Relaxed structures: Ge

In pure Ge at 2.5 GPa, every Ge atom was replaced by C, Al or Sn. Each began in the structure of Ge, and the atoms and the lattice relaxed at 2.5 GPa within its symmetry.

C (Ia-3), at 2.5 GPa, relaxed in PBE (VASP):
{"group": "Ia-3", "cell": {"a": 4.469}, "sites": [["C", "16c", 0.156, 0.156, 0.156]]}

Al (Ia-3), at 2.5 GPa, relaxed in PBE (VASP):
{"group": "Ia-3", "cell": {"a": 7.115}, "sites": [["Al", "16c", 0.1249, 0.1249, 0.1249]]}

Sn (Ia-3), at 2.5 GPa, relaxed in PBE (VASP):
{"group": "Ia-3", "cell": {"a": 7.942}, "sites": [["Sn", "16c", 0.146, 0.146, 0.146]]}
